Relaxed structures: SrCaIrAuIn4

Biaxial strain was applied to SrCaIrAuIn4 in the (001) plane. Positive strain is tensile. Indices refer to the conventional cell of the ordered crystal (P1). The atoms and the rest of the lattice relaxed, so that the only stress is the imposed one.

SrCaIrAuIn4 (P1), -1% biaxial strain in the (001) plane, relaxed in r2SCAN:
16
Lattice="-5.8059 0.0008 0.0013 -2.374 8.209 0.0054 1.7199 4.0952 -7.9663" pbc="T T T"
Ca 1.705 4.112 -7.965
Ir -3.725 11.185 -7.929
In -1.131 5.294 -6.447
In -5.268 9.387 -6.447
In -4.086 6.484 -5.626
In -2.336 10.621 -5.61
Sr -2.833 3.581 -3.988
Ca -1.096 7.687 -3.973
Au -3.905 8.805 -4.014
Au -5.676 4.8 -3.942
In 0.016 2.347 -2.369
In -4.067 6.538 -2.313
In -2.866 1.154 -1.531
In -1.173 5.343 -1.497
Ir -1.304 2.929 -0.033
Sr -4.116 4.1 0.004

SrCaIrAuIn4 (P1), -1% biaxial strain in the (001) plane, relaxed in PBEsol:
16
Lattice="-5.7328 -0.01 0.0012 -2.3289 8.1375 0.0047 1.7058 4.0656 -7.9112" pbc="T T T"
Ca 1.676 4.088 -7.909
Ir -3.655 11.087 -7.875
In -1.128 5.26 -6.395
In -5.201 9.306 -6.397
In -4.002 6.413 -5.586
In -2.269 10.525 -5.569
Sr -2.778 3.54 -3.958
Au -3.839 8.726 -3.987
Au -5.59 4.746 -3.915
Ca -1.057 7.617 -3.949
In 0.039 2.323 -2.354
In -3.986 6.469 -2.3
In -2.848 1.148 -1.527
In -1.165 5.303 -1.494
Ir -1.286 2.905 -0.032
Sr -4.07 4.065 0.002

SrCaIrAuIn4 (P1), +1% biaxial strain in the (001) plane, relaxed in r2SCAN:
16
Lattice="-5.9232 0.0008 -0.0028 -2.422 8.3749 0.0025 1.7489 4.1798 -7.7962" pbc="T T T"
Sr -2.457 8.364 -7.794
Ir -3.836 11.422 -7.764
In -1.154 5.404 -6.313
In -5.384 9.575 -6.31
In -4.182 6.614 -5.503
In -2.391 10.845 -5.493
Sr -2.881 3.65 -3.908
Au -5.769 4.884 -3.859
Ca -1.113 7.834 -3.883
Au -3.956 8.976 -3.938
In 0.01 2.4 -2.327
In -4.157 6.674 -2.274
In -2.917 1.175 -1.501
In -1.204 5.452 -1.466
Ca -0.004 0.018 -0.005
Ir -1.357 3.002 -0.032

SrCaIrAuIn4 (P1), +1% biaxial strain in the (001) plane, relaxed in PBEsol:
16
Lattice="-5.8486 -0.0102 -0.002 -2.3759 8.3018 0.0017 1.7358 4.1498 -7.7369" pbc="T T T"
Sr -2.425 8.3 -7.735
Ir -3.765 11.323 -7.705
In -1.152 5.37 -6.256
In -5.316 9.494 -6.256
In -4.095 6.541 -5.459
In -2.32 10.746 -5.449
Sr -2.822 3.608 -3.876
Ca -1.069 7.763 -3.858
Au -3.887 8.895 -3.908
Au -5.679 4.827 -3.828
In 0.036 2.373 -2.31
In -4.073 6.604 -2.259
In -2.901 1.169 -1.497
In -1.198 5.412 -1.462
Ca -0.023 0.024 -0.003
Ir -1.34 2.978 -0.032

SrCaIrAuIn4 (P1), +2% biaxial strain in the (001) plane, relaxed in r2SCAN:
16
Lattice="-5.9818 0.0008 -0.0044 -2.446 8.4578 0.0007 1.7642 4.2223 -7.7183" pbc="T T T"
Sr -2.486 8.448 -7.715
Ir -3.894 11.542 -7.689
In -1.164 5.459 -6.25
In -5.441 9.669 -6.246
In -4.231 6.679 -5.448
In -2.419 10.958 -5.442
Sr -2.905 3.685 -3.872
Au -3.979 9.061 -3.903
Au -5.814 4.925 -3.821
Ca -1.12 7.908 -3.842
In 0.007 2.427 -2.304
In -4.203 6.743 -2.254
In -2.941 1.185 -1.49
In -1.219 5.506 -1.454
Ca -5.978 0.018 -0.012
Ir -1.386 3.039 -0.032

SrCaIrAuIn4 (P1), +2% biaxial strain in the (001) plane, relaxed in PBEsol:
16
Lattice="-5.9065 -0.0103 -0.0042 -2.3995 8.384 -0.001 1.7501 4.1926 -7.6543" pbc="T T T"
Sr -2.456 8.384 -7.654
Ir -3.824 11.443 -7.626
In -1.164 5.425 -6.189
In -5.375 9.589 -6.189
In -4.142 6.605 -5.403
In -2.347 10.858 -5.397
Au -3.907 8.98 -3.873
Sr -2.844 3.642 -3.837
Au -5.721 4.867 -3.789
Ca -1.075 7.836 -3.815
In 0.034 2.4 -2.286
In -4.117 6.672 -2.238
In -2.926 1.18 -1.485
In -1.214 5.467 -1.45
Ca -0.017 0.024 -0.006
Ir -1.37 3.015 -0.032

SrCaIrAuIn4 (P1), +2% biaxial strain in the (001) plane, other dimensions held, relaxed in r2SCAN:
16
Lattice="-5.9818 0.0008 -0.0003 -2.446 8.4578 0.0049 1.7697 4.22 -7.8791" pbc="T T T"
Sr -2.461 8.436 -7.872
Ir -3.869 11.532 -7.846
In -1.136 5.443 -6.391
In -5.41 9.66 -6.382
In -4.245 6.692 -5.56
In -2.436 10.957 -5.554
Sr -2.924 3.693 -3.951
Au -4.004 9.067 -3.972
Au -5.839 4.94 -3.899
Ca -1.136 7.916 -3.918
In -0.012 2.435 -2.348
In -4.22 6.746 -2.29
In -2.921 1.179 -1.506
In -1.191 5.493 -1.471
Ca -5.966 0.014 -0.007
Ir -1.362 3.029 -0.031

SrCaIrAuIn4 (P1), +2% biaxial strain in the (001) plane, other dimensions held, relaxed in PBEsol:
16
Lattice="-5.9065 -0.0103 0.0001 -2.3995 8.384 0.0041 1.7558 4.1896 -7.8213" pbc="T T T"
Sr -2.43 8.373 -7.816
Ir -3.797 11.432 -7.789
In -1.137 5.41 -6.335
In -5.343 9.579 -6.33
In -4.154 6.618 -5.518
In -2.364 10.858 -5.51
Sr -2.863 3.649 -3.919
Au -5.747 4.882 -3.87
Ca -1.09 7.844 -3.895
Au -3.933 8.986 -3.943
In 0.015 2.408 -2.331
In -4.134 6.675 -2.277
In -2.906 1.174 -1.502
In -1.187 5.454 -1.468
Ca -0.006 0.019 -0.005
Ir -1.345 3.004 -0.03
